Relaxed structures: Ru3Ni5Ge2Si2

Biaxial strain was applied to Ru3Ni5Ge2Si2 in the (0001) plane. Positive strain is tensile. The atoms and the rest of the lattice relaxed, so that the only stress is the imposed one.

Ru3Ni5Ge2Si2 (P3m1), -0.8% biaxial strain in the (0001) plane, relaxed in PBEsol (Quantum ESPRESSO):
{"group": "P3m1", "cell": {"a": 3.964, "c": 10.401}, "sites": [["Ge", "1b", "1/3", "2/3", 0.128], ["Ge", "1b", "1/3", "2/3", 0.6509], ["Ni", "1a", 0, 0, 0.1142], ["Ni", "1b", "1/3", "2/3", 0.4004], ["Ni", "1b", "1/3", "2/3", 0.8919], ["Ni", "1c", "2/3", "1/3", 0.0011], ["Ni", "1c", "2/3", "1/3", 0.4927], ["Ru", "1a", 0, 0, 0.5843], ["Ru", "1c", "2/3", "1/3", 0.2554], ["Ru", "1c", "2/3", "1/3", 0.7549], ["Si", "1a", 0, 0, 0.3536], ["Si", "1a", 0, 0, 0.8725]]}

Ru3Ni5Ge2Si2 (P3m1), +0.8% biaxial strain in the (0001) plane, relaxed in PBEsol (Quantum ESPRESSO):
{"group": "P3m1", "cell": {"a": 4.028, "c": 10.246}, "sites": [["Ge", "1b", "1/3", "2/3", 0.1304], ["Ge", "1b", "1/3", "2/3", 0.6484], ["Ni", "1a", 0, 0, 0.1142], ["Ni", "1b", "1/3", "2/3", 0.3987], ["Ni", "1b", "1/3", "2/3", 0.8914], ["Ni", "1c", "2/3", "1/3", 0.0016], ["Ni", "1c", "2/3", "1/3", 0.4945], ["Ru", "1a", 0, 0, 0.5883], ["Ru", "1c", "2/3", "1/3", 0.2554], ["Ru", "1c", "2/3", "1/3", 0.7546], ["Si", "1a", 0, 0, 0.3545], ["Si", "1a", 0, 0, 0.8681]]}

Ru3Ni5Ge2Si2 (P3m1), +1.6% biaxial strain in the (0001) plane, relaxed in PBEsol (Quantum ESPRESSO):
{"group": "P3m1", "cell": {"a": 4.06, "c": 10.179}, "sites": [["Ge", "1b", "1/3", "2/3", 0.1316], ["Ge", "1b", "1/3", "2/3", 0.6474], ["Ni", "1a", 0, 0, 0.1139], ["Ni", "1b", "1/3", "2/3", 0.3978], ["Ni", "1b", "1/3", "2/3", 0.8914], ["Ni", "1c", "2/3", "1/3", 0.0018], ["Ni", "1c", "2/3", "1/3", 0.4953], ["Ru", "1a", 0, 0, 0.5901], ["Ru", "1c", "2/3", "1/3", 0.2553], ["Ru", "1c", "2/3", "1/3", 0.7546], ["Si", "1a", 0, 0, 0.3547], ["Si", "1a", 0, 0, 0.866]]}

Ru3Ni5Ge2Si2 (P3m1), +1.6% biaxial strain in the (0001) plane, other dimensions held, relaxed in PBEsol (Quantum ESPRESSO):
{"group": "P3m1", "cell": {"a": 4.06, "c": 10.32}, "sites": [["Ge", "1b", "1/3", "2/3", 0.13], ["Ge", "1b", "1/3", "2/3", 0.6477], ["Ni", "1a", 0, 0, 0.1154], ["Ni", "1b", "1/3", "2/3", 0.3985], ["Ni", "1b", "1/3", "2/3", 0.8908], ["Ni", "1c", "2/3", "1/3", 0.0017], ["Ni", "1c", "2/3", "1/3", 0.4947], ["Ru", "1a", 0, 0, 0.5885], ["Ru", "1c", "2/3", "1/3", 0.256], ["Ru", "1c", "2/3", "1/3", 0.7546], ["Si", "1a", 0, 0, 0.355], ["Si", "1a", 0, 0, 0.8672]]}
